Computed properties of MgHf2C (R-3m)

This crystal was built from MgTi2C (R-3m) by replacing Ti by Hf.

The DFT code relaxed the cell in r2SCAN, with the DFT code's soft PAW datasets, plane waves to 500 eV, Gaussian smearing of 0.1 eV. A copy was also relaxed with PBEsol.

Computing times, on virtual CPUs of a shared AMD EPYC server
Method | k-points | One run
r2SCAN | 13×13×13 | 69 s on 1 CPU
PBEsol | 13×13×13 | 49 s on 1 CPU
r2SCAN+SOC | 13×13×13 | 64 s on 2 CPUs
HSEsol | 11×11×11 | 27 s on 12 CPUs
HSE06 | 11×11×11 | 30 s on 12 CPUs
One run is the wall time to compute the 4-atom cell from scratch, at fixed geometry with those k-points, plus any analysis of its bands, orbitals and charges, which differs between methods.

The formation energy's elemental references include diamond-cubic C. The plasma energy is the unscreened one, from the bands' slopes on the Fermi surface, which was sampled on a fine grid of its own, and not on the k-mesh. It is not the plasmon's energy, which is shifted by transitions between bands. Among metals that have been measured, Drude fits to optical data mostly come within 10% of such values for simple and noble metals. They are up to about 40% lower for transition metals and their compounds, and lower still for strongly correlated ones. The mean over directions is a root mean square, and can be far from the value in any one direction: here the values in the basal plane and along c differ by a factor of up to 1.5. Spin-orbit coupling can matter with Hf: in tests on metals with 5d elements, it lowered the plasma energy by 5% typically and 17% at most. The resistivity is only the part that phonons cause in a perfect, ordered crystal, by the Boltzmann equation with harmonic phonons and no thermal expansion. In tests, half of 74 compounds measured 1.1 to 2 times r2SCAN's value, or 1.2 to 2.1 times PBEsol's, in part from their defects. A quarter measured more, carbides often several times as much, and a few about a third less than was computed. Spin-orbit coupling is left out, and can matter with Hf: in tests with Ta, W, Re, Ir and Pt, leaving it out put the resistivity 4 to 36% low. The mean over directions is the inverse of the mean conductivity, and is near a polycrystal's value.

Property | Method and value
Formation energy (eV/atom) | r2SCAN gives −0.581, PBEsol gives −0.524
Volume per atom (Å³) | r2SCAN gives 18.04, PBEsol gives 17.66
Resistivity from phonons at 300 K (mean over directions), in μΩ cm | PBEsol gives 25.5
Drude plasma energy (mean over directions), in eV | r2SCAN gives 3.62, PBEsol gives 3.42

It has no band gap in r2SCAN, and the states at the Fermi level are mainly Hf d. It has none in HSEsol or HSE06 either.

At 0 K, r2SCAN finds an imaginary vibration in a supercell of 500 atoms, which may only come from too few k-points, though PBEsol finds no imaginary vibration in a supercell of 500 atoms.

data_MgHf2C
_symmetry_space_group_name_H-M 'R-3m'
_symmetry_Int_Tables_number 166
_cell_length_a 3.274
_cell_length_b 3.274
_cell_length_c 23.314
_cell_angle_alpha 90
_cell_angle_beta 90
_cell_angle_gamma 120
loop_
_atom_site_label
_atom_site_fract_x
_atom_site_fract_y
_atom_site_fract_z
C1 0 0 0.5
Mg1 0 0 0
Hf1 0 0 0.2196